Computed properties of Mn4Si3Ge (R3)

This crystal was derived from Cr4Si3Ge (R3; itself made from CrSi by substitution) by replacing Cr by Mn.

Method
Quantum ESPRESSO relaxed the cell in PBEsol, with GBRV 1.5 ultrasoft PBEsol pseudopotentials, cutoffs of 50 Ry for the orbitals and 400 Ry for the density, and Gaussian smearing of 0.1 eV. That geometry also served for r2SCAN (VASP) and all-electron PBE (FLEUR). A copy was also relaxed with the machine-learned potential PET-OMat-S.

Computing times, on virtual CPUs of a shared server
Method | k-points | One run
PBEsol (Quantum ESPRESSO) | 8×8×8 | 2.9 min on 12 CPUs
PBE (FLEUR) | 8×8×8 | not given
r2SCAN (VASP) | 8×8×8 | not given
PET-OMat-S | n/a | under 1 s on 1 CPU
One run is the wall time to compute the 8-atom cell from scratch, at fixed geometry with those k-points, plus any analysis of its bands, orbitals and charges, which differs between methods.

The density of states is a broadened average over interpolated bands, and can be 20% or more from the value at the Fermi level itself. The formation energy's elemental references include antiferromagnetic fcc Mn. The spins were started parallel, and another order may lie lower.

Properties
Formation energy (eV/atom): PBEsol gives −0.457, PET-OMat-S gives −0.373
Spin moment per atom (μB): PBEsol gives 0.49, r2SCAN gives 1.00, PBE gives 0.48
Volume per atom (Å³): PBEsol gives 11.49, PET-OMat-S gives 12.03
Bulk modulus (GPa): PET-OMat-S gives 140
Density of states at E_F (states/eV per atom): PBEsol gives 0.67, r2SCAN gives 0.31, PBE gives 0.61

It has no band gap in PBEsol, and the states at the Fermi level are mainly Mn d.

Stability
At 0 K, PET-OMat-S finds no imaginary vibration in a supercell of 64 atoms.

Structure
The crystal is trigonal, R3 (No. 146, hexagonal axes), with a = 6.364 Å, c = 7.865 Å. Its sites are Si 9b (0.0656, 0.4398, 0.281); Mn 3a (0, 0, 0.860), 9b (0.3209, 0.4101, 0.047); Ge 3a (0, 0, 0.154).